Relaxed structures from a DFT study of interstitial As in InSe (R3m)

They can include metastable forms and reference structures, such as a clean host or a free molecule. Learned potentials proposed many of the starting structures, and made any amorphous part.

A periodic cell (AsIn64Se64, atomic moments summing to 0.5 μB), relaxed in r2SCAN+rVV10:
129
Lattice="-16.0767 0 0 -8.0384 -13.9229 0 -8.0384 -4.641 16.8348" pbc="T T T"
In -20.093 -6.99 -0.001
In -18.06 -3.471 0.002
In -6.055 -3.466 -0.001
In -18.109 -10.442 2.74
In -14.076 -10.449 2.723
In -10.039 -10.447 2.726
In -16.084 -6.958 2.746
In -12.053 -6.951 2.727
In -14.076 -3.466 2.746
In -10.048 -3.461 2.749
In -24.102 -13.917 2.773
In -20.097 -13.923 2.76
In -16.096 -13.933 2.75
In -12.061 -13.928 2.752
In -22.104 -10.457 2.769
In -20.092 -6.96 2.783
In -8.033 -6.953 2.751
In -18.082 -3.484 2.786
In -6.03 -3.479 2.783
Se -20.095 -11.607 4.04
Se -16.095 -11.604 3.984
Se -12.057 -11.595 3.998
Se -8.046 -11.597 4.032
Se -18.078 -8.128 4.031
Se -14.062 -8.126 3.99
Se -10.05 -8.127 3.998
Se -6.034 -8.127 4.028
Se -16.066 -4.649 4.034
Se -12.061 -4.627 3.989
Se -8.051 -4.639 4.031
Se -4.02 -4.64 4.048
Se -14.063 -1.16 4.04
Se -10.054 -1.158 4.044
Se -2.01 -1.153 4.031
Se -6.037 -1.15 4.03
Se -14.216 -10.588 6.823
Se -12.018 -6.777 6.822
Se -9.938 -10.515 6.991
Se -24.126 -13.929 7.14
Se -20.101 -13.931 7.105
Se -12.062 -13.94 7.147
Se -18.112 -10.469 7.09
Se -22.114 -10.447 7.14
Se -20.082 -6.976 7.113
Se -8.042 -6.966 7.148
Se -18.076 -3.507 7.113
Se -14.068 -3.464 7.09
Se -6.016 -3.5 7.107
Se -16.074 -13.934 7.152
Se -16.022 -7.009 7.205
Se -10.044 -3.491 7.153
In -12.095 -9.271 7.67
In -22.099 -12.778 8.393
In -18.105 -12.768 8.389
In -10.06 -12.768 8.399
In -14.063 -12.721 8.383
In -16.031 -9.387 8.38
In -20.081 -9.295 8.388
In -8.048 -9.286 8.4
In -22.084 -5.812 8.39
In -18.068 -5.826 8.392
In -13.969 -5.809 8.377
In -10.097 -5.838 8.386
In -20.084 -2.355 8.391
In -16.068 -2.343 8.385
In -12.073 -2.319 8.388
In -8.019 -2.34 8.39
As -13.136 -8.666 9.903
In -28.124 -16.276 11.176
In -24.107 -16.262 11.168
In -16.06 -16.256 11.162
In -20.113 -16.241 11.174
In -26.14 -12.76 11.184
In -22.102 -12.771 11.177
In -18.103 -12.761 11.175
In -14.058 -12.715 11.192
In -16.012 -9.372 11.18
In -24.131 -9.277 11.186
In -20.078 -9.292 11.171
In -22.085 -5.806 11.175
In -18.073 -5.817 11.172
In -13.965 -5.825 11.177
In -10.095 -5.836 11.194
In -12.099 -9.259 12.161
Se -24.125 -13.932 12.428
Se -16.075 -13.936 12.409
Se -12.062 -13.942 12.43
Se -22.108 -10.439 12.427
Se -20.084 -6.974 12.448
Se -16.026 -6.998 12.361
Se -8.037 -6.956 12.434
Se -18.073 -3.499 12.449
Se -10.039 -3.479 12.409
Se -20.101 -13.928 12.455
Se -18.107 -10.46 12.465
Se -14.073 -3.463 12.459
Se -6.022 -3.493 12.453
Se -25.976 -10.535 12.629
Se -14.283 -10.623 12.799
Se -12.018 -6.69 12.802
Se -28.144 -16.254 15.528
Se -20.09 -16.253 15.517
Se -16.066 -16.255 15.528
Se -24.128 -16.25 15.527
Se -26.132 -12.77 15.538
Se -22.109 -12.761 15.517
Se -18.078 -12.764 15.514
Se -24.114 -9.275 15.54
Se -20.099 -9.273 15.53
Se -22.104 -5.795 15.531
Se -18.091 -5.801 15.514
Se -14.061 -12.79 15.57
Se -16.087 -9.272 15.553
Se -12.058 -9.282 15.588
Se -14.085 -5.8 15.553
Se -10.024 -5.797 15.572
In -32.132 -18.557 16.829
In -30.144 -15.109 16.825
In -26.138 -15.093 16.796
In -22.105 -15.089 16.774
In -18.079 -15.087 16.778
In -24.114 -11.605 16.795
In -20.09 -11.603 16.778
In -16.08 -11.605 16.801
In -22.104 -8.111 16.801
In -18.097 -8.105 16.806
In -20.091 -4.647 16.804
In -16.099 -4.642 16.807
In -12.06 -4.64 16.802

A periodic cell (AsIn24Se24, charge -1), relaxed in r2SCAN+rVV10:
49
Lattice="-8.0384 2.3205 -8.4174 -2.0096 -8.1217 -8.4174 -10.048 1.1602 8.4174" pbc="T T T"
In -10.118 -5.84 -13.971
Se -10.088 -3.462 -12.777
Se -6.076 -5.67 -9.936
Se -7.99 -2.384 -9.788
Se -10.052 -5.777 -9.664
Se -12.089 -2.268 -9.683
In -16.178 -4.637 -8.469
In -12.085 -4.594 -8.453
In -9.979 -1.102 -8.548
In -8.005 -4.651 -8.445
In -4.137 -4.724 -8.408
In -10.124 -0.825 -5.792
In -16.066 -4.597 -5.701
In -8.028 -4.596 -5.666
In -12.059 -4.547 -5.685
In -6.072 -1.149 -5.682
In -14.053 -0.961 -5.695
In -4.103 -4.697 -5.621
In -12.062 2.38 -4.622
Se -16.04 -2.275 -4.456
Se -8.136 -2.265 -4.505
Se -12.034 -2.182 -4.509
Se -10.068 -5.758 -4.44
Se -14.045 -5.732 -4.417
Se -4.025 -2.3 -4.44
Se -5.95 1.162 -4.401
Se -6.098 -5.495 -4.08
Se -14.321 1.117 -4.064
Se -9.781 1.047 -3.907
Se -1.875 -1.25 -1.681
Se -6.277 -1.243 -1.622
Se -8.119 -4.63 -1.284
Se -14.075 -1.215 -1.255
Se -16.185 2.335 -1.257
Se -12.096 2.33 -1.283
Se -12.164 -4.709 -1.223
Se -10.103 -1.202 -1.218
In -4.115 -0.055 -0.761
In -6.082 -3.379 -0.061
In -8.027 -0.022 -0.058
In -10.144 -3.545 0.012
In -16.101 -0.002 -0.049
In -12.108 -0.012 -0.008
In -0.258 -0.077 0.083
As -3.239 -0.592 1.508
In -7.974 0.025 2.737
In -10.075 -3.499 2.77
In -12.074 0.057 2.757
Se -10.037 -1.13 3.933

A periodic cell (AsIn64Se64, charge -1), relaxed in r2SCAN+rVV10:
129
Lattice="-16.0767 0 0 -8.0384 -13.9229 0 -8.0384 -4.641 16.8348" pbc="T T T"
In -10.146 -10.524 0.001
In -0.171 -0.126 0.072
As -3.162 -0.59 1.54
In -18.118 -10.401 2.747
In -20.103 -6.898 2.734
In -16.108 -6.871 2.732
In -5.996 -3.319 2.748
In -18.153 -3.182 2.651
In -20.108 -13.91 2.757
In -16.028 -13.924 2.769
In -14.049 -10.452 2.772
In -10.128 -10.501 2.791
In -22.12 -10.424 2.774
In -12.049 -6.951 2.759
In -8.033 -6.94 2.757
In -14.079 -3.477 2.767
In -10.048 -3.483 2.768
In -24.169 -14.004 2.864
In -12.031 -13.891 3.81
Se -3.989 -4.541 3.932
Se -20.103 -11.583 4.035
Se -16.102 -11.581 3.998
Se -8.064 -11.604 4.015
Se -18.103 -8.079 4.005
Se -14.104 -8.093 3.974
Se -10.036 -8.124 4.008
Se -6.015 -8.09 4.028
Se -16.123 -4.582 3.983
Se -12.055 -4.644 4.036
Se -8.004 -4.613 3.993
Se -10.042 -1.14 3.997
Se -13.993 -1.18 4.078
Se -6.26 -1.222 4.349
Se -12.109 -11.324 4.352
Se -17.804 -1.296 4.543
Se -20.094 -13.905 7.127
Se -22.102 -10.443 7.119
Se -18.103 -10.439 7.123
Se -10.041 -10.441 7.146
Se -20.101 -6.97 7.1
Se -16.101 -6.97 7.109
Se -12.064 -6.97 7.102
Se -8.037 -6.967 7.117
Se -14.075 -3.483 7.106
Se -10.044 -3.479 7.104
Se -6.026 -3.495 7.137
Se -24.092 -13.898 7.17
Se -16.098 -13.9 7.154
Se -12.067 -13.919 7.202
Se -14.103 -10.438 7.151
Se -18.1 -3.509 7.158
In -26.101 -12.744 8.435
In -22.085 -12.743 8.425
In -18.104 -12.743 8.422
In -14.104 -12.743 8.438
In -24.101 -9.282 8.397
In -20.105 -9.274 8.398
In -16.11 -9.273 8.406
In -12.07 -9.279 8.388
In -22.098 -5.818 8.391
In -18.105 -5.828 8.407
In -14.082 -5.809 8.361
In -10.054 -5.802 8.373
In -20.102 -2.356 8.432
In -16.078 -2.325 8.39
In -12.06 -2.316 8.366
In -8.04 -2.319 8.386
In -14.081 -5.803 11.146
In -28.134 -16.241 11.216
In -24.121 -16.237 11.177
In -20.087 -16.23 11.151
In -16.065 -16.235 11.175
In -26.119 -12.755 11.218
In -14.075 -12.758 11.22
In -22.089 -12.748 11.201
In -18.083 -12.748 11.202
In -24.095 -9.295 11.175
In -20.093 -9.271 11.192
In -16.093 -9.288 11.186
In -12.064 -9.284 11.175
In -22.077 -5.802 11.171
In -18.106 -5.81 11.185
In -10.034 -5.797 11.16
Se -16.087 -6.963 12.428
Se -12.061 -6.951 12.416
Se -8.015 -6.968 12.402
Se -14.06 -3.481 12.417
Se -10.047 -3.474 12.426
Se -24.103 -13.925 12.465
Se -20.088 -13.926 12.451
Se -16.084 -13.932 12.475
Se -12.057 -13.918 12.476
Se -22.094 -10.437 12.472
Se -18.092 -10.436 12.478
Se -14.072 -10.43 12.463
Se -10.048 -10.423 12.458
Se -20.098 -6.962 12.482
Se -18.079 -3.487 12.462
Se -6.036 -3.488 12.46
Se -9.888 -5.928 15.185
Se -20.139 -16.119 15.314
Se -14.272 -5.872 15.264
Se -24.032 -9.337 15.443
Se -28.175 -16.253 15.54
Se -26.149 -12.762 15.519
Se -14.094 -12.793 15.534
Se -20.087 -9.303 15.528
Se -12.083 -9.261 15.546
Se -24.139 -16.251 15.569
Se -16.142 -16.329 15.648
Se -22.113 -12.795 15.568
Se -18.095 -12.811 15.573
Se -16.076 -9.29 15.565
Se -22.143 -5.811 15.56
Se -18.115 -5.804 15.575
In -12.097 -4.696 16.117
In -26.047 -8.12 16.711
In -26.169 -15.077 16.798
In -22.084 -15.133 16.809
In -14.112 -15.109 16.825
In -24.13 -11.592 16.787
In -20.096 -11.611 16.81
In -16.09 -11.616 16.812
In -12.086 -11.594 16.785
In -22.101 -8.133 16.802
In -18.099 -8.142 16.818
In -14.063 -8.03 16.795
In -20.155 -4.658 16.814
In -16.062 -4.671 16.801

A periodic cell (AsIn64Se64, charge -1), relaxed in r2SCAN+rVV10:
129
Lattice="-16.0767 0 0 -8.0384 -13.9229 0 -8.0384 -4.641 16.8348" pbc="T T T"
In -20.144 -13.889 0.012
In -6.072 -10.402 0.013
In -8.044 -6.98 -0.002
In -10.054 -3.5 0.008
In -12.051 -13.889 2.746
In -18.077 -10.441 2.739
In -16.056 -6.956 2.718
In -20.092 -6.943 2.721
In -12.019 -6.944 2.746
In -18.08 -3.462 2.72
In -14.05 -3.462 2.745
In -6.016 -3.463 2.741
In -24.106 -13.884 2.758
In -20.098 -13.909 2.794
In -16.065 -13.913 2.781
In -22.114 -10.411 2.793
In -14.035 -10.445 2.756
In -10.042 -10.427 2.759
In -8.022 -6.96 2.777
In -10.036 -3.466 2.79
Se -20.086 -11.58 4.038
Se -16.064 -11.582 4.027
Se -18.077 -8.106 3.985
Se -14.034 -8.113 3.98
Se -10.032 -8.113 4.041
Se -6.002 -8.091 4.047
Se -16.069 -4.635 3.987
Se -12.056 -4.63 4.035
Se -8.014 -4.627 4.032
Se -4.004 -4.629 4
Se -14.076 -1.153 4.039
Se -6.009 -1.153 4.029
Se -10.04 -1.145 4.049
Se -2.006 -1.138 3.99
Se -12.041 -11.591 4.054
Se -8.041 -11.58 4.054
Se -15.907 -7.121 6.773
Se -18.068 -3.305 6.815
Se -24.099 -13.861 7.043
Se -20.119 -6.998 7.018
Se -11.95 -7.003 7.007
Se -20.096 -13.934 7.107
Se -16.066 -13.934 7.102
Se -22.068 -10.422 7.148
Se -10.028 -10.436 7.111
Se -7.985 -6.945 7.138
Se -14.123 -3.493 7.145
Se -10.038 -3.484 7.093
Se -12.028 -13.949 7.162
Se -18.06 -10.442 7.16
Se -14.058 -10.445 7.159
Se -5.976 -3.479 7.175
In -17.927 -5.793 7.78
In -14.012 -5.921 8.254
In -24.192 -16.2 8.386
In -26.082 -12.755 8.387
In -22.113 -12.772 8.376
In -18.082 -12.789 8.381
In -14.048 -12.781 8.382
In -20.056 -9.253 8.407
In -12.025 -9.266 8.393
In -8.027 -9.275 8.389
In -16.055 -9.203 8.395
In -22.035 -5.808 8.412
In -10.032 -5.804 8.38
In -19.958 -2.387 8.411
In -12.076 -2.351 8.359
In -8.035 -2.327 8.378
As -17.233 -4.991 10.051
In -14.636 -5.772 10.948
In -20.151 -16.282 11.142
In -28.015 -16.303 11.22
In -24.287 -16.242 11.185
In -16.096 -16.247 11.162
In -22.135 -12.775 11.162
In -18.098 -12.796 11.164
In -14.064 -12.765 11.151
In -26.112 -12.725 11.178
In -24.132 -9.263 11.171
In -20.084 -9.25 11.195
In -16.099 -9.199 11.211
In -12.086 -9.177 11.179
In -22.101 -5.801 11.197
In -10.159 -5.811 11.165
Se -12.222 -6.857 12.345
In -18.084 -5.774 12.299
Se -14.171 -3.521 12.312
Se -20.119 -13.953 12.417
Se -16.078 -13.929 12.433
Se -12.059 -13.906 12.405
Se -18.092 -10.467 12.423
Se -22.11 -10.441 12.412
Se -14.075 -10.448 12.391
Se -10.078 -10.396 12.429
Se -8.084 -6.933 12.41
Se -10.078 -3.476 12.421
Se -6.022 -3.467 12.416
Se -24.122 -13.86 12.484
Se -20.309 -7.072 12.689
Se -26.169 -17.071 12.942
Se -15.887 -7.165 12.878
Se -20.098 -16.227 15.508
Se -16.084 -16.22 15.532
Se -26.132 -12.755 15.508
Se -18.081 -12.761 15.526
Se -14.085 -12.753 15.526
Se -22.091 -12.749 15.523
Se -24.112 -9.264 15.503
Se -20.089 -9.279 15.544
Se -12.071 -9.262 15.493
Se -22.124 -5.776 15.546
Se -14.067 -5.777 15.537
Se -10.058 -5.773 15.522
Se -28.193 -16.214 15.586
Se -24.086 -16.225 15.56
Se -16.093 -9.306 15.577
Se -18.108 -5.785 15.608
In -24.088 -18.537 16.831
In -20.1 -18.533 16.798
In -16.096 -18.535 16.809
In -26.128 -15.068 16.787
In -22.076 -15.06 16.812
In -18.098 -15.077 16.8
In -24.114 -11.588 16.766
In -20.082 -11.602 16.801
In -12.066 -11.58 16.769
In -22.111 -8.11 16.791
In -14.067 -8.107 16.787
In -10.056 -8.107 16.765

A periodic cell (AsIn24Se24, charge +1), relaxed in r2SCAN+rVV10:
49
Lattice="-8.0384 2.3205 -8.4174 -2.0096 -8.1217 -8.4174 -10.048 1.1602 8.4174" pbc="T T T"
In -10.019 -5.8 -14.142
Se -9.815 -3.456 -12.928
Se -10.02 -5.762 -9.717
Se -6.099 -5.731 -9.698
Se -12.02 -2.331 -9.708
Se -8.044 -2.312 -9.726
In -16.09 -4.759 -8.508
In -10.036 -1.071 -8.536
In -12.05 -4.658 -8.439
In -8.079 -4.579 -8.358
In -10.194 -0.983 -5.788
In -3.868 -4.712 -5.688
In -16.088 -4.603 -5.72
In -12.121 -4.611 -5.668
In -14.046 -1.111 -5.653
In -6.062 -1.103 -5.7
In -8.222 -4.429 -5.556
Se -14.131 -5.824 -4.448
Se -10.149 -5.77 -4.358
Se -4.11 -2.385 -4.403
Se -16.026 -2.31 -4.43
Se -12.05 -2.276 -4.414
Se -8.213 -1.956 -4.424
Se -14.083 1.206 -4.389
Se -10.04 1.246 -4.423
Se -5.999 1.206 -4.425
Se -5.265 -6.293 -3.988
As -6.528 -4.282 -3.549
Se -7.908 -4.689 -1.386
Se -12.079 -4.628 -1.37
Se -10.047 -1.099 -1.377
Se -2.028 -1.086 -1.401
Se -16.099 2.298 -1.385
Se -14.082 -1.185 -1.333
Se -6.036 -1.148 -1.338
Se -12.038 2.227 -1.263
In -10.063 -3.426 -0.194
In -14.088 -3.486 -0.056
In -16.078 -0.005 -0.059
In -8.038 0.028 -0.056
In -4.032 0.044 -0.096
In -5.938 -3.431 -0.012
In -12.079 -0.092 -0.008
In -9.883 -3.457 2.606
In -4.063 -0.007 2.69
In -8.045 0.06 2.732
In -12.092 -0.059 2.766
Se -10.019 -1.192 3.966
In -10.046 1.165 8.324

A periodic cell (AsIn64Se64, atomic moments summing to 0.5 μB), relaxed in r2SCAN+rVV10:
129
Lattice="-16.0767 0 0 -8.0384 -13.9229 0 -8.0384 -4.641 16.8348" pbc="T T T"
In -10.062 -10.469 0
As -4.025 -1.237 1.618
In -20.105 -13.897 2.741
In -20.101 -6.939 2.748
In -16.096 -6.931 2.747
In -8.039 -6.926 2.749
In -18.088 -3.349 2.748
In -6.034 -3.333 2.733
In -24.172 -13.935 2.804
In -16.034 -13.939 2.776
In -14.081 -10.453 2.776
In -22.094 -10.414 2.763
In -18.11 -10.419 2.752
In -10.049 -10.444 2.786
In -12.069 -6.944 2.757
In -14.08 -3.495 2.763
In -10.048 -3.496 2.756
In -12.052 -13.942 3.879
Se -4.032 -4.581 3.942
Se -20.101 -11.59 4.037
Se -16.104 -11.6 4.019
Se -8.026 -11.588 4.032
Se -18.095 -8.104 4.026
Se -14.087 -8.115 4.011
Se -10.049 -8.105 4.013
Se -6.034 -8.094 4.026
Se -16.08 -4.641 4.035
Se -12.064 -4.635 4.038
Se -8.041 -4.633 4.018
Se -14.058 -1.155 3.999
Se -10.067 -1.151 3.986
Se -12.065 -11.38 4.242
Se -17.808 -1.273 4.425
Se -6.313 -1.252 4.406
Se -20.111 -13.909 7.115
Se -22.112 -10.439 7.123
Se -18.113 -10.444 7.121
Se -14.097 -10.437 7.126
Se -10.048 -10.434 7.137
Se -20.108 -6.964 7.098
Se -16.101 -6.964 7.117
Se -12.075 -6.964 7.101
Se -8.042 -6.966 7.114
Se -18.098 -3.496 7.141
Se -14.084 -3.47 7.097
Se -10.053 -3.474 7.095
Se -6.029 -3.5 7.134
Se -24.103 -13.899 7.159
Se -16.111 -13.905 7.153
Se -12.068 -13.92 7.161
In -26.106 -12.736 8.419
In -22.092 -12.741 8.421
In -18.121 -12.75 8.416
In -14.109 -12.738 8.41
In -20.111 -9.269 8.396
In -16.11 -9.281 8.388
In -12.079 -9.275 8.381
In -8.033 -9.275 8.399
In -22.105 -5.821 8.393
In -18.112 -5.819 8.398
In -14.084 -5.793 8.364
In -10.06 -5.798 8.359
In -20.104 -2.355 8.415
In -16.08 -2.318 8.391
In -12.066 -2.314 8.361
In -8.048 -2.328 8.383
In -20.098 -16.222 11.148
In -14.087 -5.792 11.149
In -10.047 -5.797 11.145
In -28.137 -16.23 11.204
In -24.127 -16.229 11.178
In -16.08 -16.239 11.171
In -26.133 -12.748 11.205
In -22.099 -12.745 11.203
In -18.106 -12.749 11.198
In -14.074 -12.747 11.196
In -24.116 -9.285 11.178
In -20.105 -9.268 11.191
In -16.102 -9.287 11.168
In -12.067 -9.269 11.165
In -22.091 -5.799 11.174
In -18.116 -5.803 11.178
Se -16.086 -13.923 12.446
Se -14.074 -10.419 12.444
Se -16.095 -6.962 12.414
Se -8.034 -6.957 12.413
Se -12.069 -6.943 12.417
Se -14.066 -3.472 12.421
Se -10.061 -3.48 12.423
Se -6.038 -3.477 12.45
Se -24.12 -13.914 12.457
Se -20.102 -13.928 12.465
Se -12.067 -13.909 12.463
Se -22.113 -10.427 12.47
Se -18.102 -10.434 12.467
Se -10.065 -10.422 12.452
Se -20.106 -6.956 12.479
Se -18.086 -3.482 12.454
Se -14.256 -5.873 15.257
Se -9.884 -5.87 15.278
Se -20.106 -16.168 15.45
Se -28.151 -16.238 15.518
Se -26.143 -12.756 15.518
Se -14.08 -12.756 15.531
Se -24.092 -9.31 15.494
Se -20.117 -9.297 15.518
Se -16.134 -9.315 15.491
Se -24.134 -16.26 15.562
Se -16.086 -16.253 15.574
Se -22.118 -12.797 15.556
Se -18.107 -12.799 15.556
Se -12.073 -9.233 15.605
Se -22.131 -5.801 15.576
Se -18.104 -5.804 15.56
In -12.076 -4.733 16.18
In -28.151 -18.55 16.802
In -26.152 -15.072 16.799
In -22.118 -15.116 16.825
In -14.066 -15.071 16.81
In -24.132 -11.604 16.796
In -20.112 -11.605 16.805
In -16.096 -11.603 16.799
In -12.067 -11.591 16.803
In -26.07 -8.074 16.783
In -22.114 -8.146 16.809
In -18.113 -8.147 16.802
In -14.16 -8.077 16.771
In -16.046 -4.678 16.8
In -8.103 -4.665 16.827

A periodic cell (AsIn24Se24, atomic moments summing to 0.5 μB), relaxed in r2SCAN+rVV10:
49
Lattice="-8.0384 2.3205 -8.4174 -2.0096 -8.1217 -8.4174 -10.048 1.1602 8.4174" pbc="T T T"
In -10.055 -5.862 -14.111
Se -10.033 -3.513 -12.887
Se -10.251 -5.889 -10.04
Se -5.85 -5.87 -10.032
Se -8.033 -2.232 -9.843
Se -12.047 -2.317 -9.689
In -8.058 -4.719 -9.166
In -16.083 -4.675 -8.45
In -12 -4.671 -8.474
In -4.095 -4.674 -8.445
In -10.03 -1.185 -8.439
In -6.024 -1.209 -8.442
As -8.029 -5.933 -6.933
In -16.069 -4.656 -5.676
In -11.998 -4.677 -5.668
In -14.06 -1.158 -5.66
In -10.037 -1.225 -5.664
In -6.021 -1.214 -5.654
In -4.088 -4.679 -5.634
In -8.025 -4.721 -4.676
Se -14.053 -5.841 -4.464
Se -14.064 1.205 -4.476
Se -4.024 -2.35 -4.367
Se -16.073 -2.331 -4.413
Se -12.06 -2.349 -4.4
Se -10.055 1.093 -4.443
Se -6.013 1.131 -4.415
Se -8.021 -2.174 -4.201
Se -10.312 -5.921 -4.045
Se -5.762 -5.941 -4.023
Se -10.093 -1.189 -1.367
Se -12.083 -4.644 -1.259
Se -8.021 -4.648 -1.29
Se -14.084 -1.197 -1.312
Se -1.988 -1.214 -1.326
Se -16.062 2.265 -1.303
Se -12.054 2.281 -1.251
Se -6.039 -1.098 -1.221
In -10.06 -3.464 -0.05
In -8.12 0.071 -0.052
In -3.969 0.084 -0.056
In -6.012 -3.451 -0.019
In -12.067 -0.066 -0.031
In -10.032 -3.475 2.725
In -12.061 -0.067 2.743
In -3.997 0.093 2.735
In -8.085 0.075 2.752
Se -10.068 -1.192 4.036
In -10.042 1.122 8.361

A periodic cell (AsIn24Se24, charge +1), relaxed in HSE06:
49
Lattice="-8.0384 2.3205 -8.4174 -2.0096 -8.1217 -8.4174 -10.048 1.1602 8.4174" pbc="T T T"
In -10.023 -5.785 -14.106
Se -10.092 -3.459 -12.878
Se -6.159 -5.841 -9.806
Se -8.087 -2.376 -9.804
Se -10.107 -5.808 -9.711
Se -12.113 -2.362 -9.73
In -10.067 -1.227 -8.551
In -8.096 -4.651 -8.465
In -16.051 -4.668 -8.394
In -12.105 -4.676 -8.422
In -4.056 -4.847 -5.896
In -6.258 -1.165 -5.774
In -10.063 -1.064 -5.765
In -8.068 -4.62 -5.683
In -14.123 -1.138 -5.67
In -16.041 -4.712 -5.62
In -12.022 -4.5 -5.635
Se -4.094 -2.416 -4.822
Se -6.039 -5.802 -4.471
Se -16.148 -2.289 -4.452
Se -10.034 1.209 -4.46
Se -10.06 -5.778 -4.405
Se -8.172 -2.316 -4.411
Se -12.017 -2.158 -4.446
Se -6.049 1.102 -4.444
Se -14.023 1.189 -4.432
Se -13.974 -5.142 -3.972
Se -14.191 -1.284 -1.489
Se -2.014 -1.134 -1.368
Se -11.971 -4.673 -1.337
Se -8.045 -4.68 -1.271
Se -10.045 -1.201 -1.325
Se -6.082 -1.194 -1.344
Se -16.022 2.303 -1.288
Se -12.072 2.257 -1.269
In -12.17 -0.179 -0.259
In -14.108 -3.595 -0.239
In -11.988 -6.965 -0.058
In -16.11 -0.064 -0.129
In -8.064 -0.002 -0.052
In -4.112 0.007 -0.099
In -10.025 -3.49 -0.019
In -6.052 -3.49 -0.028
As -13.074 0.395 2.13
In -10.101 -3.421 2.745
In -7.975 0.046 2.732
In -4.014 -0.002 2.692
Se -9.675 -1.276 4.274
In -11.605 0.412 4.266

A periodic cell (AsIn24Se24, net moment 1 μB), relaxed in HSE06:
49
Lattice="-8.0384 2.3205 -8.4174 -2.0096 -8.1217 -8.4174 -10.048 1.1602 8.4174" pbc="T T T"
In -10.094 -5.761 -14.088
Se -9.92 -3.55 -12.635
Se -6.192 -5.939 -10.009
Se -10.092 -5.816 -9.752
Se -12.055 -2.303 -9.697
Se -7.995 -2.355 -9.619
In -12.056 -4.656 -8.465
In -8.009 -4.742 -8.465
In -16.102 -4.62 -8.471
In -10.02 -1.163 -8.431
As -5.124 -4.003 -6.934
In -7.997 -4.724 -5.673
In -16.119 -4.618 -5.699
In -12.052 -4.615 -5.696
In -10.044 -1.16 -5.661
In -5.941 -1.187 -5.682
In -14.078 -1.143 -5.679
In -4.077 -4.587 -4.681
Se -14.076 -5.761 -4.473
Se -7.997 -2.35 -4.502
Se -14.098 1.186 -4.469
Se -6.077 1.191 -4.466
Se -10.099 -5.784 -4.399
Se -16.1 -2.295 -4.445
Se -12.068 -2.306 -4.421
Se -10.07 1.171 -4.425
Se -6.257 -5.964 -4.068
Se -4.009 -2.019 -4.041
Se -14.035 -0.972 -1.603
Se -11.975 -4.687 -1.434
Se -8.076 -4.605 -1.284
Se -10.093 -1.152 -1.281
Se -2.005 -1.158 -1.253
Se -16.112 2.359 -1.287
Se -6.069 -1.146 -1.244
Se -12.073 2.3 -1.248
In -14.126 -3.454 -0.743
In -15.98 -0.009 -0.057
In -12.074 -6.928 -0.023
In -10.093 -3.458 -0.027
In -6.059 -3.472 -0.032
In -12.133 -0.043 -0.025
In -8.095 0.024 -0.025
In -4.027 0.047 -0.05
In -8.092 0.041 2.748
In -10.101 -3.446 2.76
In -12.13 -0.022 2.783
In -4.031 0.065 2.754
Se -10.081 -1.142 4.021

A periodic cell (AsIn24Se24, charge -1), relaxed in HSE06:
49
Lattice="-8.0384 2.3205 -8.4174 -2.0096 -8.1217 -8.4174 -10.048 1.1602 8.4174" pbc="T T T"
In -10.056 -5.818 -14.098
Se -9.991 -3.454 -12.927
Se -10.243 -5.91 -10.062
Se -5.896 -5.898 -10.006
Se -8.031 -2.327 -9.76
Se -12.015 -2.356 -9.624
In -8.11 -4.822 -9.013
In -8.049 2.258 -8.458
In -16.084 -4.689 -8.446
In -11.957 -4.732 -8.448
In -4.187 -4.729 -8.38
In -9.998 -1.199 -8.41
In -6.051 -1.243 -8.387
As -7.868 -5.817 -6.724
In -16.064 -4.604 -5.683
In -14.061 -1.079 -5.699
In -11.942 -4.673 -5.646
In -4.137 -4.679 -5.576
In -10.008 -1.151 -5.637
In -6.008 -1.189 -5.602
Se -14.042 1.279 -4.558
Se -14.052 -5.807 -4.509
In -8.037 -4.679 -4.467
Se -16.05 -2.28 -4.453
Se -12.066 -2.307 -4.473
Se -10.059 1.169 -4.454
Se -3.982 -2.323 -4.375
Se -5.996 1.183 -4.431
Se -8.019 -2.091 -4.149
Se -10.36 -5.88 -3.933
Se -5.714 -5.942 -3.906
Se -1.937 -1.27 -1.358
Se -10.177 -1.242 -1.411
Se -8.027 -4.66 -1.291
Se -6.003 -1.129 -1.272
Se -12.145 -4.661 -1.207
Se -14.119 -1.24 -1.236
Se -16.064 2.233 -1.25
Se -12.047 2.256 -1.196
In -8.178 -0.023 -0.161
In -10.098 -3.491 -0.055
In -3.91 0.018 -0.088
In -6.001 -3.449 -0.048
In -12.091 -0.101 0.003
In -7.801 0.44 2.555
In -9.997 -3.379 2.714
In -4.005 0.232 2.679
In -11.979 -0.065 2.771
Se -9.884 -1.08 3.908

A periodic cell (AsIn24Se24, charge -3), relaxed in HSE06:
49
Lattice="-8.0384 2.3205 -8.4174 -2.0096 -8.1217 -8.4174 -10.048 1.1602 8.4174" pbc="T T T"
In -10.024 -5.679 -13.95
Se -10.074 -3.357 -12.812
Se -8.144 -2.418 -9.936
Se -12.136 -2.462 -9.778
Se -10.037 -5.84 -9.666
Se -5.973 -5.787 -9.642
In -10.088 -1.273 -8.514
In -14.048 -1.217 -8.48
In -16.147 -4.804 -8.354
In -12.097 -4.729 -8.439
In -8.01 -4.586 -8.447
In -7.946 2.203 -8.3
As -4.998 -1.727 -6.707
In -7.024 -0.577 -5.786
In -12.017 -4.638 -5.677
In -7.998 -4.449 -5.668
In -4.035 -4.261 -5.696
In -14.009 -1.165 -5.704
In -9.851 -1.039 -5.743
In -16.143 -4.781 -5.573
Se -9.984 -5.822 -4.504
Se -5.975 -5.694 -4.538
Se -16.011 -2.336 -4.475
Se -11.968 -2.283 -4.541
Se -13.987 1.171 -4.458
Se -14.005 -5.799 -4.4
Se -10.107 1.262 -4.393
Se -8.252 -2.452 -4.082
Se -6.066 1.373 -4.106
Se -3.541 -2.476 -3.886
Se -13.752 -1.375 -1.637
Se -16.08 2.327 -1.403
Se -11.938 -4.812 -1.324
Se -10.015 -1.217 -1.253
Se -5.968 -1.217 -1.348
Se -8.019 -4.775 -1.213
Se -1.915 -1.176 -1.213
Se -12.116 2.167 -1.172
In -15.95 -0.21 -0.61
In -7.987 -0.078 -0.073
In -3.984 -0.03 -0.067
In -10.035 -3.554 -0.029
In -13.88 -3.52 -0.042
In -12.139 -0.172 0.112
In -7.955 -0.015 2.689
In -3.99 0.088 2.699
In -10.044 -3.502 2.763
In -12.041 -0.103 2.908
Se -9.832 -1.205 4.019
